Relaxed structures: Ti2Pd3

In Ti2Pd3, every Ti atom was replaced by Be, Al, Zn or Mo. Each began in the structure of Ti2Pd3, and the atoms and the lattice relaxed within its symmetry.

Be2Pd3 (started in Fmmm), relaxed in PBE (Quantum ESPRESSO) (doubtful: it relaxed to a cell whose proportions differ from the given one's by over 8%):
{"group": "I4/mmm", "cell": {"a": 2.797, "c": 15.506}, "sites": [["Be", "4e", 0, 0, 0.0964], ["Pd", "2b", 0, 0, 0.5], ["Pd", "4e", 0, 0, 0.3181]]}

Al2Pd3 (started in Fmmm), relaxed in PBE (Quantum ESPRESSO) (doubtful: it relaxed to a cell whose proportions differ from the given one's by over 8%):
{"group": "I4/mmm", "cell": {"a": 3.077, "c": 15.513}, "sites": [["Al", "4e", 0, 0, 0.1024], ["Pd", "2b", 0, 0, 0.5], ["Pd", "4e", 0, 0, 0.3117]]}

Zn2Pd3 (started in Fmmm), relaxed in PBE (Quantum ESPRESSO) (doubtful: it relaxed to a cell whose proportions differ from the given one's by over 8%):
{"group": "I4/mmm", "cell": {"a": 2.967, "c": 16.55}, "sites": [["Pd", "2b", 0, 0, 0.5], ["Pd", "4e", 0, 0, 0.3082], ["Zn", "4e", 0, 0, 0.0994]]}

Mo2Pd3 (Cmcm), relaxed in PBE (Quantum ESPRESSO):
{"group": "Cmcm", "cell": {"a": 13.875, "b": 4.919, "c": 4.462}, "sites": [["Mo", "8g", 0.0988, 0.1648, 0.25], ["Pd", "4c", 0, 0.3366, 0.75], ["Pd", "8g", 0.1993, 0.3338, 0.75]]}

Zn2Pd3 (Cmcm), held on the lattice of Ti2Pd3, relaxed in r2SCAN (VASP):
{"group": "Cmcm", "cell": {"a": 14.297, "b": 4.697, "c": 4.603}, "sites": [["Pd", "4c", 0, 0.2738, 0.75], ["Pd", "8g", 0.195, 0.3064, 0.75], ["Zn", "8g", 0.1045, 0.2078, 0.25]]}

Zn2Pd3 (Cmcm), held on the lattice of Ti2Pd3, relaxed in PBE (Quantum ESPRESSO):
{"group": "Cmcm", "cell": {"a": 14.36, "b": 4.728, "c": 4.633}, "sites": [["Pd", "4c", 0, 0.2773, 0.75], ["Pd", "8g", 0.1954, 0.3075, 0.75], ["Zn", "8g", 0.1046, 0.2068, 0.25]]}
